Relaxed structures: ZnIn2Se4

Biaxial strain was applied to ZnIn2Se4 in the (001) plane. Positive strain is tensile. The atoms and the rest of the lattice relaxed, so that the only stress is the imposed one.

ZnIn2Se4 (I-4), +0.75% biaxial strain in the (001) plane, relaxed in r2SCAN:
{"group": "I-4", "cell": {"a": 5.791, "c": 11.546}, "sites": [["In", "2b", 0, 0, 0.5], ["In", "2d", 0, 0.5, 0.75], ["Se", "8g", 0.2203, 0.2593, 0.13], ["Zn", "2a", 0, 0, 0]]}

ZnIn2Se4 (I-4), +0.75% biaxial strain in the (001) plane, relaxed in PBEsol:
{"group": "I-4", "cell": {"a": 5.718, "c": 11.411}, "sites": [["In", "2b", 0, 0, 0.5], ["In", "2d", 0, 0.5, 0.75], ["Se", "8g", 0.2128, 0.2651, 0.1326], ["Zn", "2a", 0, 0, 0]]}

ZnIn2Se4 (I-4), +1.5% biaxial strain in the (001) plane, relaxed in r2SCAN:
{"group": "I-4", "cell": {"a": 5.834, "c": 11.454}, "sites": [["In", "2b", 0, 0, 0.5], ["In", "2d", 0, 0.5, 0.75], ["Se", "8g", 0.2216, 0.2583, 0.1299], ["Zn", "2a", 0, 0, 0]]}

ZnIn2Se4 (I-4), +1.5% biaxial strain in the (001) plane, relaxed in PBEsol:
{"group": "I-4", "cell": {"a": 5.76, "c": 11.32}, "sites": [["In", "2b", 0, 0, 0.5], ["In", "2d", 0, 0.5, 0.75], ["Se", "8g", 0.2142, 0.264, 0.1325], ["Zn", "2a", 0, 0, 0]]}

ZnIn2Se4 (I-4), +2.25% biaxial strain in the (001) plane, relaxed in r2SCAN:
{"group": "I-4", "cell": {"a": 5.878, "c": 11.361}, "sites": [["In", "2b", 0, 0, 0.5], ["In", "2d", 0, 0.5, 0.75], ["Se", "8g", 0.2229, 0.2573, 0.1299], ["Zn", "2a", 0, 0, 0]]}

ZnIn2Se4 (I-4), +2.25% biaxial strain in the (001) plane, relaxed in PBEsol:
{"group": "I-4", "cell": {"a": 5.803, "c": 11.229}, "sites": [["In", "2b", 0, 0, 0.5], ["In", "2d", 0, 0.5, 0.75], ["Se", "8g", 0.2156, 0.2629, 0.1325], ["Zn", "2a", 0, 0, 0]]}

ZnIn2Se4 (I-4), +2.25% biaxial strain in the (001) plane, other dimensions held, relaxed in r2SCAN:
{"group": "I-4", "cell": {"a": 5.878, "c": 11.634}, "sites": [["In", "2b", 0, 0, 0.5], ["In", "2d", 0, 0.5, 0.75], ["Se", "8g", 0.2255, 0.255, 0.1282], ["Zn", "2a", 0, 0, 0]]}

ZnIn2Se4 (I-4), +2.25% biaxial strain in the (001) plane, other dimensions held, relaxed in PBEsol:
{"group": "I-4", "cell": {"a": 5.803, "c": 11.5}, "sites": [["In", "2b", 0, 0, 0.5], ["In", "2d", 0, 0.5, 0.75], ["Se", "8g", 0.2182, 0.2605, 0.1307], ["Zn", "2a", 0, 0, 0]]}
